Relaxed structures: SrZn11

In SrZn11, one Zn atom in 22 (site 3 of 3) was replaced by Ga or Ag. All runs used one cell of 24 atoms, in which the atoms and the lattice relaxed.

Ga substituting for Zn (site 3 of 3) in SrZn11 (I41/amd), 1 in 22, relaxed in r2SCAN:
24
Lattice="0.0014 0.004 -6.8188 5.3057 -5.306 -3.4074 -5.2987 -5.303 3.4136" pbc="T T T"
Zn 2.659 -5.309 -7.673
Zn 1.31 -7.497 -7.196
Zn 1.319 -3.138 -7.237
Sr 0.002 0.002 -6.815
Zn 3.116 -6.609 -5.498
Zn 3.139 -4.014 -5.502
Sr 0.009 -5.296 -5.114
Ga 1.285 -2.194 -4.755
Zn -1.295 -8.418 -4.722
Zn 1.309 -8.417 -4.724
Zn -1.337 -2.193 -4.724
Zn -0.004 -10.581 -3.374
Zn -2.157 -6.586 -3.037
Zn 2.194 -6.602 -3.032
Zn -2.188 -3.997 -3.017
Zn 2.202 -3.999 -3.031
Zn 0.01 -7.939 -2.549
Zn -0.009 -2.643 -2.538
Zn 0 -5.299 -1.698
Zn -2.647 -5.307 -0.844
Zn -1.278 -7.492 -0.366
Zn -1.312 -3.12 -0.379
Zn -3.106 -6.602 1.337
Zn -3.12 -4.008 1.326

Ga substituting for Zn (site 3 of 3) in SrZn11 (I41/amd), 1 in 22, relaxed in PBEsol:
24
Lattice="0.0018 0.0039 -6.7825 5.2731 -5.2741 -3.3896 -5.2646 -5.2695 3.3957" pbc="T T T"
Zn 2.644 -5.277 -7.631
Zn 1.309 -3.121 -7.195
Zn 1.298 -7.449 -7.149
Sr 0.002 0.002 -6.779
Zn 3.099 -6.566 -5.461
Zn 3.122 -3.994 -5.463
Sr 0.01 -5.264 -5.088
Zn -1.28 -8.368 -4.705
Zn 1.299 -8.369 -4.705
Zn -1.328 -2.176 -4.703
Ga 1.27 -2.179 -4.742
Zn -0.001 -10.516 -3.355
Zn 2.178 -6.556 -3.024
Zn -2.14 -6.541 -3.03
Zn -2.172 -3.977 -3.009
Zn 2.185 -3.978 -3.021
Zn 0.01 -7.89 -2.535
Zn -0.009 -2.627 -2.525
Zn 0.002 -5.267 -1.69
Zn -2.625 -5.273 -0.839
Zn -1.265 -7.445 -0.357
Zn -1.295 -3.099 -0.366
Zn -3.087 -6.556 1.336
Zn -3.102 -3.987 1.326

Ga substituting for Zn (site 3 of 3) in SrZn11 (I41/amd), 1 in 22, relaxed in HSE06:
24
Lattice="0.0023 0.0054 -6.921 5.3938 -5.3913 -3.4581 -5.3886 -5.3915 3.4665" pbc="T T T"
Zn 2.704 -5.394 -7.788
Zn 1.33 -7.616 -7.301
Zn 1.336 -3.186 -7.338
Sr 0.005 0.002 -6.916
Zn 3.168 -6.713 -5.576
Zn 3.19 -4.078 -5.582
Sr 0.008 -5.38 -5.188
Zn -1.315 -8.556 -4.795
Zn 1.328 -8.55 -4.798
Zn -1.352 -2.228 -4.8
Ga 1.306 -2.23 -4.827
Zn -0.005 -10.759 -3.428
Zn -2.195 -6.693 -3.081
Zn 2.231 -6.706 -3.079
Zn -2.223 -4.063 -3.063
Zn 2.239 -4.064 -3.083
Zn 0.01 -8.069 -2.585
Zn -0.008 -2.687 -2.577
Zn -0.002 -5.384 -1.719
Zn -2.702 -5.396 -0.856
Zn -1.299 -7.614 -0.367
Zn -1.333 -3.174 -0.382
Zn -3.161 -6.71 1.362
Zn -3.17 -4.077 1.353

Ag substituting for Zn (site 3 of 3) in SrZn11 (I41/amd), 1 in 22, relaxed in r2SCAN:
24
Lattice="0.0164 -0.0049 -6.8125 5.3374 -5.316 -3.4227 -5.3402 -5.3139 3.4151" pbc="T T T"
Zn 2.682 -5.326 -7.663
Zn 1.319 -7.519 -7.208
Zn 1.343 -3.133 -7.244
Zn 3.125 -6.623 -5.494
Zn 3.15 -4.016 -5.513
Sr 0.007 -5.324 -5.122
Zn -1.295 -8.441 -4.727
Zn 1.322 -8.446 -4.727
Zn -1.348 -2.201 -4.693
Ag 1.289 -2.179 -4.75
Zn 0.01 -10.626 -3.412
Zn -2.171 -6.615 -3.04
Zn 2.195 -6.624 -3.023
Zn -2.202 -4.018 -3.011
Zn 2.207 -4.026 -3.003
Zn 0.01 -7.991 -2.565
Zn -0.024 -2.655 -2.528
Zn 0.01 -5.322 -1.722
Zn -2.593 -5.288 -0.839
Zn -1.31 -7.52 -0.4
Zn -1.293 -3.091 -0.359
Sr -0.009 -10.622 -0.012
Zn -3.137 -6.623 1.293
Zn -3.134 -4.016 1.319

Ag substituting for Zn (site 3 of 3) in SrZn11 (I41/amd), 1 in 22, relaxed in PBEsol:
24
Lattice="0.0156 -0.004 -6.7719 5.2997 -5.2802 -3.4011 -5.3035 -5.28 3.3949" pbc="T T T"
Zn 2.662 -5.289 -7.617
Zn 1.303 -7.465 -7.157
Zn 1.327 -3.112 -7.189
Zn 3.104 -6.573 -5.453
Zn 3.128 -3.994 -5.47
Sr 0.005 -5.289 -5.089
Zn -1.283 -8.388 -4.708
Zn 1.306 -8.392 -4.707
Zn -1.332 -2.183 -4.674
Ag 1.284 -2.16 -4.72
Zn -2.157 -6.568 -3.03
Zn 2.176 -6.576 -3.011
Zn -2.186 -3.994 -3.001
Zn 2.187 -4.005 -2.993
Zn 0.008 -7.939 -2.549
Zn -0.024 -2.638 -2.513
Zn 0.009 -5.287 -1.71
Zn -2.576 -5.252 -0.834
Zn -1.298 -7.469 -0.389
Zn -1.279 -3.073 -0.349
Sr -0.009 -10.553 -0.011
Zn -5.289 -5.278 0.007
Zn -3.119 -6.576 1.292
Zn -3.115 -3.994 1.32

Ag substituting for Zn (site 3 of 3) in SrZn11 (I41/amd), 1 in 22, relaxed in HSE06:
24
Lattice="0.0155 -0.005 -6.9124 5.4248 -5.4038 -3.472 -5.429 -5.4029 3.4642" pbc="T T T"
Zn 2.726 -5.413 -7.776
Zn 1.337 -7.642 -7.312
Zn 1.356 -3.18 -7.337
Zn 3.177 -6.728 -5.572
Zn 3.195 -4.082 -5.589
Sr 0.003 -5.412 -5.195
Zn -1.317 -8.581 -4.801
Zn 1.338 -8.583 -4.8
Zn -1.355 -2.237 -4.77
Ag 1.315 -2.217 -4.813
Zn -2.215 -6.727 -3.084
Zn 2.231 -6.732 -3.068
Zn -2.238 -4.086 -3.058
Zn 2.241 -4.093 -3.051
Zn 0.008 -8.127 -2.603
Zn -0.02 -2.701 -2.569
Zn 0.007 -5.41 -1.745
Zn -2.649 -5.379 -0.854
Zn -1.332 -7.644 -0.405
Zn -1.315 -3.146 -0.367
Sr -0.008 -10.8 -0.012
Zn -5.414 -5.405 0.003
Zn -3.19 -6.733 1.314
Zn -3.183 -4.084 1.342
